Relaxed structures: SnVMoS6

Hydrostatic pressure was applied to SnVMoS6. The atoms and the lattice relaxed at each pressure.

SnVMoS6 (P3m1), spin-polarized, unstable to distortion according to a learned potential, relaxed in r2SCAN+rVV10 (VASP):
{"group": "P3m1", "cell": {"a": 3.412, "c": 17.417}, "sites": [["Mo", "1a", 0, 0, 0.3401], ["S", "1b", "1/3", "2/3", 0.0883], ["S", "1b", "1/3", "2/3", 0.4237], ["S", "1b", "1/3", "2/3", 0.7388], ["S", "1c", "2/3", "1/3", 0.2564], ["S", "1c", "2/3", "1/3", 0.5826], ["S", "1c", "2/3", "1/3", 0.9102], ["Sn", "1a", 0, 0, 0.999], ["V", "1a", 0, 0, 0.6609]]}

SnVMoS6 (P3m1), at 1 GPa, spin-polarized, relaxed in rev-vdW-DF2 (VASP):
{"group": "P3m1", "cell": {"a": 3.392, "c": 16.915}, "sites": [["Mo", "1a", 0, 0, 0.3401], ["S", "1b", "1/3", "2/3", 0.0925], ["S", "1b", "1/3", "2/3", 0.4272], ["S", "1b", "1/3", "2/3", 0.7417], ["S", "1c", "2/3", "1/3", 0.2529], ["S", "1c", "2/3", "1/3", 0.58], ["S", "1c", "2/3", "1/3", 0.9056], ["Sn", "1a", 0, 0, 0.9989], ["V", "1a", 0, 0, 0.6612]]}

SnVMoS6 (P3m1), at 1 GPa, spin-polarized, relaxed in r2SCAN+rVV10 (VASP):
{"group": "P3m1", "cell": {"a": 3.401, "c": 17.102}, "sites": [["Mo", "1a", 0, 0, 0.3398], ["S", "1b", "1/3", "2/3", 0.0899], ["S", "1b", "1/3", "2/3", 0.425], ["S", "1b", "1/3", "2/3", 0.7406], ["S", "1c", "2/3", "1/3", 0.2544], ["S", "1c", "2/3", "1/3", 0.5815], ["S", "1c", "2/3", "1/3", 0.9084], ["Sn", "1a", 0, 0, 0.999], ["V", "1a", 0, 0, 0.6613]]}

SnVMoS6 (P3m1), at 2 GPa, spin-polarized, relaxed in rev-vdW-DF2 (VASP):
{"group": "P3m1", "cell": {"a": 3.38, "c": 16.699}, "sites": [["Mo", "1a", 0, 0, 0.3398], ["S", "1b", "1/3", "2/3", 0.0937], ["S", "1b", "1/3", "2/3", 0.4282], ["S", "1b", "1/3", "2/3", 0.7432], ["S", "1c", "2/3", "1/3", 0.2514], ["S", "1c", "2/3", "1/3", 0.5792], ["S", "1c", "2/3", "1/3", 0.9041], ["Sn", "1a", 0, 0, 0.9987], ["V", "1a", 0, 0, 0.6616]]}

SnVMoS6 (P3m1), at 2 GPa, spin-polarized, relaxed in r2SCAN+rVV10 (VASP):
{"group": "P3m1", "cell": {"a": 3.39, "c": 16.86}, "sites": [["Mo", "1a", 0, 0, 0.3396], ["S", "1b", "1/3", "2/3", 0.0912], ["S", "1b", "1/3", "2/3", 0.4261], ["S", "1b", "1/3", "2/3", 0.7421], ["S", "1c", "2/3", "1/3", 0.253], ["S", "1c", "2/3", "1/3", 0.5807], ["S", "1c", "2/3", "1/3", 0.907], ["Sn", "1a", 0, 0, 0.9988], ["V", "1a", 0, 0, 0.6617]]}

SnVMoS6 (P3m1), at 3 GPa, spin-polarized, relaxed in rev-vdW-DF2 (VASP):
{"group": "P3m1", "cell": {"a": 3.367, "c": 16.521}, "sites": [["Mo", "1a", 0, 0, 0.3399], ["S", "1b", "1/3", "2/3", 0.0946], ["S", "1b", "1/3", "2/3", 0.4294], ["S", "1b", "1/3", "2/3", 0.7444], ["S", "1c", "2/3", "1/3", 0.2503], ["S", "1c", "2/3", "1/3", 0.5784], ["S", "1c", "2/3", "1/3", 0.9028], ["Sn", "1a", 0, 0, 0.9985], ["V", "1a", 0, 0, 0.6618]]}

SnVMoS6 (P3m1), at 3 GPa, spin-polarized, relaxed in r2SCAN+rVV10 (VASP):
{"group": "P3m1", "cell": {"a": 3.38, "c": 16.673}, "sites": [["Mo", "1a", 0, 0, 0.3396], ["S", "1b", "1/3", "2/3", 0.0922], ["S", "1b", "1/3", "2/3", 0.4271], ["S", "1b", "1/3", "2/3", 0.743], ["S", "1c", "2/3", "1/3", 0.2519], ["S", "1c", "2/3", "1/3", 0.5798], ["S", "1c", "2/3", "1/3", 0.9059], ["Sn", "1a", 0, 0, 0.9988], ["V", "1a", 0, 0, 0.6617]]}

SnVMoS6 (P3m1), at 4 GPa, spin-polarized, relaxed in rev-vdW-DF2 (VASP):
{"group": "P3m1", "cell": {"a": 3.355, "c": 16.376}, "sites": [["Mo", "1a", 0, 0, 0.3397], ["S", "1b", "1/3", "2/3", 0.0955], ["S", "1b", "1/3", "2/3", 0.4301], ["S", "1b", "1/3", "2/3", 0.7454], ["S", "1c", "2/3", "1/3", 0.2493], ["S", "1c", "2/3", "1/3", 0.5777], ["S", "1c", "2/3", "1/3", 0.9019], ["Sn", "1a", 0, 0, 0.9985], ["V", "1a", 0, 0, 0.6619]]}

SnVMoS6 (P3m1), at 4 GPa, spin-polarized, relaxed in r2SCAN+rVV10 (VASP):
{"group": "P3m1", "cell": {"a": 3.371, "c": 16.51}, "sites": [["Mo", "1a", 0, 0, 0.3395], ["S", "1b", "1/3", "2/3", 0.093], ["S", "1b", "1/3", "2/3", 0.428], ["S", "1b", "1/3", "2/3", 0.7439], ["S", "1c", "2/3", "1/3", 0.251], ["S", "1c", "2/3", "1/3", 0.5792], ["S", "1c", "2/3", "1/3", 0.9048], ["Sn", "1a", 0, 0, 0.9987], ["V", "1a", 0, 0, 0.6619]]}
